Relaxed structures: Nb

The amount of As in Nb was varied, by putting it in place of one Nb atom in cells of 32, 16 and 8 atoms. In each cell the atoms and the lattice relaxed.

Nb (Im-3m), relaxed in MS2 (GPAW):
{"group": "Im-3m", "cell": {"a": 3.286}, "sites": [["Nb", "2a", 0, 0, 0]]}

As substituting for Nb in Nb (Im-3m), 3.12% As, relaxed in r2SCAN (our DFT code):
{"group": "Fm-3m", "cell": {"a": 13.18}, "sites": [["As", "4a", 0, 0, 0], ["Nb", "4b", 0, 0, 0.5], ["Nb", "8c", 0.25, 0.25, 0.25], ["Nb", "24d", 0, 0.25, 0.25], ["Nb", "24e", 0, 0, 0.2483], ["Nb", "32f", 0.1246, 0.1246, 0.1246], ["Nb", "32f", 0.1258, 0.1258, 0.3742]]}

As substituting for Nb in Nb (Im-3m), 3.12% As, relaxed in PBEsol (our DFT code):
{"group": "Fm-3m", "cell": {"a": 13.055}, "sites": [["As", "4a", 0, 0, 0], ["Nb", "4b", 0, 0, 0.5], ["Nb", "8c", 0.25, 0.25, 0.25], ["Nb", "24d", 0, 0.25, 0.25], ["Nb", "24e", 0, 0, 0.2481], ["Nb", "32f", 0.1246, 0.1246, 0.1246], ["Nb", "32f", 0.1258, 0.1258, 0.3742]]}

As substituting for Nb in Nb (Im-3m), 6.25% As, relaxed in r2SCAN (our DFT code):
{"group": "Pm-3m", "cell": {"a": 6.587}, "sites": [["As", "1a", 0, 0, 0], ["Nb", "1b", 0.5, 0.5, 0.5], ["Nb", "3c", 0, 0.5, 0.5], ["Nb", "3d", 0, 0, 0.5], ["Nb", "8g", 0.2506, 0.2506, 0.2506]]}

As substituting for Nb in Nb (Im-3m), 6.25% As, relaxed in PBEsol (our DFT code):
{"group": "Pm-3m", "cell": {"a": 6.524}, "sites": [["As", "1a", 0, 0, 0], ["Nb", "1b", 0.5, 0.5, 0.5], ["Nb", "3c", 0, 0.5, 0.5], ["Nb", "3d", 0, 0, 0.5], ["Nb", "8g", 0.2507, 0.2507, 0.2507]]}

As substituting for Nb in Nb (Im-3m), 12.5% As, relaxed in r2SCAN (our DFT code):
{"group": "Im-3m", "cell": {"a": 6.539}, "sites": [["As", "2a", 0, 0, 0], ["Nb", "6b", 0, 0, 0.5], ["Nb", "8c", 0.25, 0.25, 0.25]]}

As substituting for Nb in Nb (Im-3m), 12.5% As, relaxed in PBEsol (our DFT code):
{"group": "Im-3m", "cell": {"a": 6.481}, "sites": [["As", "2a", 0, 0, 0], ["Nb", "6b", 0, 0, 0.5], ["Nb", "8c", 0.25, 0.25, 0.25]]}

As substituting for Nb in Nb (Im-3m), 12.5% As, relaxed in MS2 (GPAW):
{"group": "Im-3m", "cell": {"a": 6.505}, "sites": [["As", "2a", 0, 0, 0], ["Nb", "6b", 0, 0, 0.5], ["Nb", "8c", 0.25, 0.25, 0.25]]}
